Relaxed structures: AgGaS2

In AgGaS2, one Ag atom in 8 was replaced by V, Se or Nb. All runs used one cell of 32 atoms, in which the atoms and the lattice relaxed.

V substituting for Ag in AgGaS2 (I-42d), 1 in 8, spin-polarized, relaxed in r2SCAN (VASP):
{"group": "I-4", "cell": {"a": 8.155, "c": 20.61}, "sites": [["Ag", "2a", 0, 0, 0], ["Ag", "2b", 0, 0, 0.5], ["Ag", "2c", 0, 0.5, 0.25], ["Ag", "8g", 0.2414, 0.7465, 0.6269], ["Ga", "4e", 0, 0, 0.2481], ["Ga", "4f", 0, 0.5, 0.0016], ["Ga", "8g", 0.2495, 0.7498, 0.8747], ["S", "8g", 0.0173, 0.7325, 0.436], ["S", "8g", 0.0177, 0.2316, 0.1863], ["S", "8g", 0.0199, 0.7295, 0.9382], ["S", "8g", 0.0231, 0.2379, 0.6924], ["V", "2d", 0, 0.5, 0.75]]}

V substituting for Ag in AgGaS2 (I-42d), 1 in 8, spin-polarized, relaxed in PBEsol (GPAW):
{"group": "I-4", "cell": {"a": 8.028, "c": 21.033}, "sites": [["Ag", "2a", 0, 0, 0], ["Ag", "2b", 0, 0, 0.5], ["Ag", "2c", 0, 0.5, 0.25], ["Ag", "8g", 0.2407, 0.7449, 0.6274], ["Ga", "4e", 0, 0, 0.2479], ["Ga", "4f", 0, 0.5, 0.0021], ["Ga", "8g", 0.2494, 0.7502, 0.8751], ["S", "8g", 0.0107, 0.7382, 0.4356], ["S", "8g", 0.0126, 0.2369, 0.1864], ["S", "8g", 0.0145, 0.7343, 0.9383], ["S", "8g", 0.0187, 0.245, 0.6927], ["V", "2d", 0, 0.5, 0.75]]}

Se substituting for Ag in AgGaS2 (I-42d), 1 in 8, spin-polarized, relaxed in r2SCAN (VASP):
32
Lattice="5.8417 -5.8484 -0.0956 -5.7888 -5.7952 0.0058 0.0651 5.7402 -10.2008" pbc="T T T"
Ga -2.746 -3.048 -10.188
Ag 5.759 -0.126 -10.245
S 1.978 -1.404 -9.271
S -4.024 -1.544 -8.994
S -1.487 -4.396 -8.85
S -1.611 1.383 -8.843
Se -0.078 -1.876 -7.699
Ga 3.057 -0.121 -7.727
Ga -2.99 -0.016 -7.656
Ag 0.082 2.945 -7.626
S 1.377 -4.666 -6.567
S 1.468 1.058 -6.493
S 4.378 -1.395 -6.372
S -1.642 -1.195 -6.161
Ga 0.084 -5.915 -5.187
Ag 2.832 -3.138 -5.212
Ag -3.015 -3.16 -5.004
Ga 0.095 -0.052 -5.038
S 1.339 -7.328 -3.872
S -1.105 -4.433 -3.883
S 4.687 -4.421 -3.923
S 1.331 -1.538 -3.851
Ga 0.089 -8.768 -2.601
Ag -2.842 -5.765 -2.578
Ag 3.002 -5.803 -2.582
Ga 0.105 -2.985 -2.573
S -1.433 -7.583 -1.377
S 1.498 -4.227 -1.259
S -1.382 -1.775 -1.337
S -4.339 -4.198 -1.236
Ag -0.181 -5.826 -0.062
Ga -2.829 -2.979 -0.031

Se substituting for Ag in AgGaS2 (I-42d), 1 in 8, spin-polarized, relaxed in PBEsol (GPAW):
32
Lattice="5.759 -5.7324 -0.089 -5.7283 -5.7017 0.0042 0.0666 5.6424 -10.3353" pbc="T T T"
Ag 5.64 -0.092 -10.354
Ag -0.118 -0.146 -10.27
Ga 2.986 2.696 -10.319
S 1.976 -1.353 -9.396
S -4.056 -1.496 -9.131
S -1.408 -4.261 -8.929
S -1.541 1.371 -8.941
Se 0.079 -1.737 -7.87
Ga 3.05 -0.072 -7.793
Ga -2.963 -0.025 -7.739
Ag 0.094 2.91 -7.727
S 1.303 -4.489 -6.672
S 1.445 1.113 -6.564
S 4.32 -1.422 -6.435
S -1.657 -1.274 -6.268
Ag 2.787 -3.109 -5.269
Ga 0.073 -5.802 -5.249
Ga 0.05 -0.094 -5.167
Ag -2.981 -3.103 -5.071
S 4.561 -4.344 -3.978
S 1.364 -7.186 -3.909
S -1.164 -4.366 -3.909
S 1.355 -1.525 -3.925
Ga 0.051 -8.604 -2.643
Ag -2.854 -5.689 -2.633
Ag 2.933 -5.661 -2.619
Ga 0.098 -2.931 -2.603
S -1.449 -7.389 -1.378
S -1.381 -1.676 -1.363
S -4.323 -4.204 -1.265
S 1.433 -4.226 -1.236
Ga -2.781 -2.98 -0.083

Nb substituting for Ag in AgGaS2 (I-42d), 1 in 8, relaxed in r2SCAN (VASP):
{"group": "I-4", "cell": {"a": 8.058, "c": 21.291}, "sites": [["Ag", "2a", 0, 0, 0], ["Ag", "2b", 0, 0, 0.5], ["Ag", "2c", 0, 0.5, 0.25], ["Ag", "8g", 0.2482, 0.2498, 0.8723], ["Ga", "4e", 0, 0, 0.2506], ["Ga", "4f", 0, 0.5, 0.0008], ["Ga", "8g", 0.2486, 0.2487, 0.1227], ["Nb", "2d", 0, 0.5, 0.75], ["S", "8g", 0.0144, 0.7323, 0.4368], ["S", "8g", 0.0164, 0.7313, 0.9387], ["S", "8g", 0.0213, 0.2501, 0.6892], ["S", "8g", 0.0224, 0.231, 0.1875]]}

Nb substituting for Ag in AgGaS2 (I-42d), 1 in 8, relaxed in PBEsol (GPAW):
{"group": "I-4", "cell": {"a": 7.978, "c": 21.503}, "sites": [["Ag", "2a", 0, 0, 0], ["Ag", "2b", 0, 0, 0.5], ["Ag", "2c", 0, 0.5, 0.25], ["Ag", "8g", 0.2457, 0.2495, 0.8713], ["Ga", "4e", 0, 0, 0.2514], ["Ga", "4f", 0, 0.5, 0.0014], ["Ga", "8g", 0.2474, 0.249, 0.1219], ["Nb", "2d", 0, 0.5, 0.75], ["S", "8g", 0.0069, 0.7376, 0.4364], ["S", "8g", 0.0108, 0.7356, 0.939], ["S", "8g", 0.0183, 0.2561, 0.6889], ["S", "8g", 0.019, 0.2357, 0.1877]]}
